Relaxed structures: GaS

The crystal structure of GaS was changed from R-3m to NiAs type or P63/mmc. The composition was held, and the atoms and the lattice relaxed within each structure's symmetry.

GaS (R-3m), relaxed in rev-vdW-DF2 (Quantum ESPRESSO):
{"group": "R-3m", "cell": {"a": 3.618, "c": 23.226}, "sites": [["Ga", "6c", 0, 0, 0.0526], ["S", "6c", 0, 0, 0.2341]]}

GaS (R-3m), relaxed in r2SCAN+D4 (VASP):
{"group": "R-3m", "cell": {"a": 3.586, "c": 23.27}, "sites": [["Ga", "6c", 0, 0, 0.0522], ["S", "6c", 0, 0, 0.2353]]}

GaS (R-3m), relaxed in PBEsol+D3(BJ) (SIESTA):
{"group": "R-3m", "cell": {"a": 3.551, "c": 22.424}, "sites": [["Ga", "6c", 0, 0, 0.054], ["S", "6c", 0, 0, 0.2297]]}

GaS (P63/mmc), started as NiAs type, unstable to distortion according to a learned potential, relaxed in r2SCAN+D3(BJ) (VASP):
{"group": "P6_3/mmc", "cell": {"a": 3.562, "c": 6.434}, "sites": [["Ga", "2a", 0, 0, 0], ["S", "2c", "1/3", "2/3", 0.25]]}

GaS (P63/mmc), started as NiAs type, unstable to distortion according to a learned potential, relaxed in rev-vdW-DF2 (Quantum ESPRESSO):
{"group": "P6_3/mmc", "cell": {"a": 3.616, "c": 6.502}, "sites": [["Ga", "2a", 0, 0, 0], ["S", "2c", "1/3", "2/3", 0.25]]}

GaS (P63/mmc), started as P63/mmc, relaxed in LDA (GPAW):
{"group": "P6_3/mmc", "cell": {"a": 3.559, "c": 15.073}, "sites": [["Ga", "4e", 0, 0, 0.1698], ["S", "4f", "1/3", "2/3", 0.0974]]}

GaS (P63/mmc), started as P63/mmc, relaxed in PBEsol+D3(BJ) (SIESTA):
{"group": "P6_3/mmc", "cell": {"a": 3.55, "c": 14.83}, "sites": [["Ga", "4e", 0, 0, 0.1683], ["S", "4f", "1/3", "2/3", 0.0933]]}
